Relaxed structures: LiBr

One point defect at a time was put into LiBr: Li vacancy; Li interstitial. The perfect cell has 48 atoms. Its lattice was held, and the atoms relaxed.

LiBr (P63/mmc), relaxed in PBE (GPAW):
{"group": "P6_3/mmc", "cell": {"a": 3.864, "c": 6.462}, "sites": [["Br", "2c", "1/3", "2/3", 0.25], ["Li", "2a", 0, 0, 0]]}

A neutral Li vacancy in LiBr (P63/mmc), 48-atom cell, relaxed in PBE (GPAW):
{"group": "R-3", "cell": {"a": 13.386, "c": 19.386}, "sites": [["Br", "18f", 0.0005, 0.828, 0.9141], ["Br", "18f", 0.0006, 0.6652, 0.7488], ["Br", "18f", 0.0011, 0.8342, 0.2498], ["Br", "18f", 0.0015, 0.1669, 0.4167], ["Li", "3b", 0, 0, 0.5], ["Li", "6c", 0, 0, 0.1534], ["Li", "6c", 0, 0, 0.3304], ["Li", "9d", 0, 0.5, 0.5], ["Li", "9e", 0, 0.5, 0], ["Li", "18f", 0.0013, 0.4971, 0.8333], ["Li", "18f", 0.007, 0.5033, 0.6664]]}

A neutral Li interstitial in LiBr (P63/mmc), 48-atom cell, spin-polarized, relaxed in PBE (GPAW):
{"group": "R3", "cell": {"a": 13.386, "c": 19.386}, "sites": [["Br", "3a", 0, 0, 0.25], ["Br", "3a", 0, 0, 0.5826], ["Br", "3a", 0, 0, 0.9162], ["Br", "9b", 0.0001, 0.6612, 0.7514], ["Br", "9b", 0.0009, 0.1722, 0.7518], ["Br", "9b", 0.001, 0.1673, 0.4165], ["Br", "9b", 0.0043, 0.5019, 0.9159], ["Br", "9b", 0.1667, 0.0011, 0.0835], ["Br", "9b", 0.1673, 0.3346, 0.9176], ["Br", "9b", 0.1679, 0.3366, 0.5827], ["Li", "3a", 0, 0, 0.7122], ["Li", "9b", 0.0004, 0.3366, 0.666], ["Li", "9b", 0.0013, 0.3385, 0.8344], ["Li", "9b", 0.0024, 0.8273, 0.8361], ["Li", "9b", 0.003, 0.8402, 0.0005], ["Li", "9b", 0.131, 0.6668, 0.3267], ["Li", "9b", 0.1641, 0.1607, 0.3337], ["Li", "9b", 0.1642, 0.1641, 0.4987], ["Li", "9b", 0.1643, 0.1634, 0.1668]]}
